Relaxed structures: V3Ga

Hydrostatic pressure was applied to V3Ga. The atoms and the lattice relaxed at each pressure.

V3Ga (Pm-3n), at 4 GPa, relaxed in PBEsol:
{"group": "Pm-3n", "cell": {"a": 4.69}, "sites": [["Ga", "2a", 0, 0, 0], ["V", "6c", 0, 0.5, 0.25]]}

V3Ga (Pm-3n), at 8 GPa, relaxed in PBEsol:
{"group": "Pm-3n", "cell": {"a": 4.66}, "sites": [["Ga", "2a", 0, 0, 0], ["V", "6c", 0, 0.5, 0.25]]}

V3Ga (Pm-3n), at 16 GPa, relaxed in PBEsol:
{"group": "Pm-3n", "cell": {"a": 4.608}, "sites": [["Ga", "2a", 0, 0, 0], ["V", "6c", 0, 0.5, 0.25]]}
